Relaxed structures: SrPb4Se4S

Biaxial strain was applied to SrPb4Se4S in the (100) plane. Positive strain is tensile. Indices refer to the conventional cell of the ordered crystal (Immm). The atoms and the rest of the lattice relaxed, so that the only stress is the imposed one.

SrPb4Se4S (Immm), -1% biaxial strain in the (100) plane, relaxed in HSE06 (VASP):
{"group": "Immm", "cell": {"a": 4.384, "b": 6.078, "c": 21.556}, "sites": [["Pb", "4i", 0, 0, 0.2019], ["Pb", "4i", 0, 0, 0.4036], ["S", "2d", 0, 0.5, 0], ["Se", "4j", 0, 0.5, 0.1977], ["Se", "4j", 0, 0.5, 0.3991], ["Sr", "2a", 0, 0, 0]]}

SrPb4Se4S (Immm), -1% biaxial strain in the (100) plane, relaxed in PBEsol (VASP):
{"group": "Immm", "cell": {"a": 4.341, "b": 6.018, "c": 21.321}, "sites": [["Pb", "4i", 0, 0, 0.2022], ["Pb", "4i", 0, 0, 0.404], ["S", "2d", 0, 0.5, 0], ["Se", "4j", 0, 0.5, 0.1972], ["Se", "4j", 0, 0.5, 0.3989], ["Sr", "2a", 0, 0, 0]]}

SrPb4Se4S (Immm), -1% biaxial strain in the (100) plane, relaxed in r2SCAN (VASP):
{"group": "Immm", "cell": {"a": 4.392, "b": 6.09, "c": 21.582}, "sites": [["Pb", "4i", 0, 0, 0.2019], ["Pb", "4i", 0, 0, 0.4036], ["S", "2d", 0, 0.5, 0], ["Se", "4j", 0, 0.5, 0.1976], ["Se", "4j", 0, 0.5, 0.3992], ["Sr", "2a", 0, 0, 0]]}

SrPb4Se4S (Immm), -2% biaxial strain in the (100) plane, relaxed in HSE06 (VASP):
{"group": "Immm", "cell": {"a": 4.418, "b": 6.017, "c": 21.338}, "sites": [["Pb", "4i", 0, 0, 0.2021], ["Pb", "4i", 0, 0, 0.4037], ["S", "2d", 0, 0.5, 0], ["Se", "4j", 0, 0.5, 0.1975], ["Se", "4j", 0, 0.5, 0.399], ["Sr", "2a", 0, 0, 0]]}

SrPb4Se4S (Immm), -2% biaxial strain in the (100) plane, relaxed in PBEsol (VASP):
{"group": "Immm", "cell": {"a": 4.375, "b": 5.958, "c": 21.106}, "sites": [["Pb", "4i", 0, 0, 0.2025], ["Pb", "4i", 0, 0, 0.4041], ["S", "2d", 0, 0.5, 0], ["Se", "4j", 0, 0.5, 0.197], ["Se", "4j", 0, 0.5, 0.3988], ["Sr", "2a", 0, 0, 0]]}

SrPb4Se4S (Immm), -2% biaxial strain in the (100) plane, relaxed in r2SCAN (VASP):
{"group": "Immm", "cell": {"a": 4.426, "b": 6.029, "c": 21.364}, "sites": [["Pb", "4i", 0, 0, 0.2021], ["Pb", "4i", 0, 0, 0.4037], ["S", "2d", 0, 0.5, 0], ["Se", "4j", 0, 0.5, 0.1974], ["Se", "4j", 0, 0.5, 0.3991], ["Sr", "2a", 0, 0, 0]]}

SrPb4Se4S (Immm), -3% biaxial strain in the (100) plane, relaxed in HSE06 (VASP):
{"group": "Immm", "cell": {"a": 4.451, "b": 5.955, "c": 21.121}, "sites": [["Pb", "4i", 0, 0, 0.2024], ["Pb", "4i", 0, 0, 0.4039], ["S", "2d", 0, 0.5, 0], ["Se", "4j", 0, 0.5, 0.1973], ["Se", "4j", 0, 0.5, 0.3989], ["Sr", "2a", 0, 0, 0]]}

SrPb4Se4S (Immm), -3% biaxial strain in the (100) plane, relaxed in PBEsol (VASP):
{"group": "Immm", "cell": {"a": 4.411, "b": 5.897, "c": 20.891}, "sites": [["Pb", "4i", 0, 0, 0.2029], ["Pb", "4i", 0, 0, 0.4043], ["S", "2d", 0, 0.5, 0], ["Se", "4j", 0, 0.5, 0.1967], ["Se", "4j", 0, 0.5, 0.3986], ["Sr", "2a", 0, 0, 0]]}

SrPb4Se4S (Immm), -3% biaxial strain in the (100) plane, relaxed in r2SCAN (VASP):
{"group": "Immm", "cell": {"a": 4.462, "b": 5.967, "c": 21.146}, "sites": [["Pb", "4i", 0, 0, 0.2024], ["Pb", "4i", 0, 0, 0.4039], ["S", "2d", 0, 0.5, 0], ["Se", "4j", 0, 0.5, 0.1972], ["Se", "4j", 0, 0.5, 0.399], ["Sr", "2a", 0, 0, 0]]}

SrPb4Se4S (Immm), -3% biaxial strain in the (100) plane, other dimensions held, relaxed in HSE06 (VASP):
{"group": "Immm", "cell": {"a": 4.352, "b": 5.955, "c": 21.121}, "sites": [["Pb", "4i", 0, 0, 0.2022], ["Pb", "4i", 0, 0, 0.4039], ["S", "2d", 0, 0.5, 0], ["Se", "4j", 0, 0.5, 0.1973], ["Se", "4j", 0, 0.5, 0.399], ["Sr", "2a", 0, 0, 0]]}

SrPb4Se4S (Immm), -3% biaxial strain in the (100) plane, other dimensions held, relaxed in PBEsol (VASP):
{"group": "Immm", "cell": {"a": 4.307, "b": 5.897, "c": 20.891}, "sites": [["Pb", "4i", 0, 0, 0.2026], ["Pb", "4i", 0, 0, 0.4043], ["S", "2d", 0, 0.5, 0], ["Se", "4j", 0, 0.5, 0.1968], ["Se", "4j", 0, 0.5, 0.3988], ["Sr", "2a", 0, 0, 0]]}

SrPb4Se4S (Immm), -3% biaxial strain in the (100) plane, other dimensions held, relaxed in r2SCAN (VASP):
{"group": "Immm", "cell": {"a": 4.359, "b": 5.967, "c": 21.146}, "sites": [["Pb", "4i", 0, 0, 0.2022], ["Pb", "4i", 0, 0, 0.4039], ["S", "2d", 0, 0.5, 0], ["Se", "4j", 0, 0.5, 0.1972], ["Se", "4j", 0, 0.5, 0.3991], ["Sr", "2a", 0, 0, 0]]}
